Relaxed structures: CdZn2SSe2

In CdZn2SSe2, every Cd atom was replaced by Be or Mg. Each began in the structure of CdZn2SSe2, and the atoms and the lattice relaxed within its symmetry.

CdZn2SSe2 (P3m1), relaxed in r2SCAN (our DFT code):
{"group": "P3m1", "cell": {"a": 4.051, "c": 9.955}, "sites": [["Cd", "1b", "1/3", "2/3", 0.6722], ["S", "1a", 0, 0, 0.7662], ["Se", "1b", "1/3", "2/3", 0.4064], ["Se", "1c", "2/3", "1/3", 0.0798], ["Zn", "1a", 0, 0, 0.9996], ["Zn", "1c", "2/3", "1/3", 0.3257]]}

CdZn2SSe2 (P3m1), relaxed in LDA (SIESTA):
{"group": "P3m1", "cell": {"a": 4.01, "c": 9.824}, "sites": [["Cd", "1b", "1/3", "2/3", 0.6735], ["S", "1a", 0, 0, 0.7639], ["Se", "1b", "1/3", "2/3", 0.4081], ["Se", "1c", "2/3", "1/3", 0.0792], ["Zn", "1a", 0, 0, 0.9982], ["Zn", "1c", "2/3", "1/3", 0.327]]}

BeZn2SSe2 (P3m1), relaxed in PBEsol (our DFT code):
{"group": "P3m1", "cell": {"a": 3.801, "c": 9.387}, "sites": [["Be", "1b", "1/3", "2/3", 0.6741], ["S", "1a", 0, 0, 0.7349], ["Se", "1b", "1/3", "2/3", 0.4387], ["Se", "1c", "2/3", "1/3", 0.0822], ["Zn", "1a", 0, 0, 0.9811], ["Zn", "1c", "2/3", "1/3", 0.3391]]}

MgZn2SSe2 (P3m1), relaxed in r2SCAN (our DFT code):
{"group": "P3m1", "cell": {"a": 4.009, "c": 9.811}, "sites": [["Mg", "1b", "1/3", "2/3", 0.6769], ["S", "1a", 0, 0, 0.7567], ["Se", "1b", "1/3", "2/3", 0.4134], ["Se", "1c", "2/3", "1/3", 0.079], ["Zn", "1a", 0, 0, 0.9951], ["Zn", "1c", "2/3", "1/3", 0.3289]]}

MgZn2SSe2 (P3m1), relaxed in PBEsol (our DFT code):
{"group": "P3m1", "cell": {"a": 3.991, "c": 9.769}, "sites": [["Mg", "1b", "1/3", "2/3", 0.6768], ["S", "1a", 0, 0, 0.7576], ["Se", "1b", "1/3", "2/3", 0.4125], ["Se", "1c", "2/3", "1/3", 0.079], ["Zn", "1a", 0, 0, 0.9955], ["Zn", "1c", "2/3", "1/3", 0.3286]]}

MgZn2SSe2 (P3m1), relaxed in LDA (SIESTA):
{"group": "P3m1", "cell": {"a": 3.983, "c": 9.739}, "sites": [["Mg", "1b", "1/3", "2/3", 0.6769], ["S", "1a", 0, 0, 0.7571], ["Se", "1b", "1/3", "2/3", 0.4134], ["Se", "1c", "2/3", "1/3", 0.0789], ["Zn", "1a", 0, 0, 0.9951], ["Zn", "1c", "2/3", "1/3", 0.3287]]}

MgZn2SSe2 (P3m1), held on the lattice of CdZn2SSe2, relaxed in r2SCAN (our DFT code):
{"group": "P3m1", "cell": {"a": 4.051, "c": 9.956}, "sites": [["Mg", "1b", "1/3", "2/3", 0.6769], ["S", "1a", 0, 0, 0.7574], ["Se", "1b", "1/3", "2/3", 0.4132], ["Se", "1c", "2/3", "1/3", 0.0791], ["Zn", "1a", 0, 0, 0.995], ["Zn", "1c", "2/3", "1/3", 0.3284]]}

MgZn2SSe2 (P3m1), held on the lattice of CdZn2SSe2, relaxed in PBEsol (our DFT code):
{"group": "P3m1", "cell": {"a": 4.025, "c": 9.882}, "sites": [["Mg", "1b", "1/3", "2/3", 0.6769], ["S", "1a", 0, 0, 0.7582], ["Se", "1b", "1/3", "2/3", 0.4123], ["Se", "1c", "2/3", "1/3", 0.0791], ["Zn", "1a", 0, 0, 0.9954], ["Zn", "1c", "2/3", "1/3", 0.3281]]}
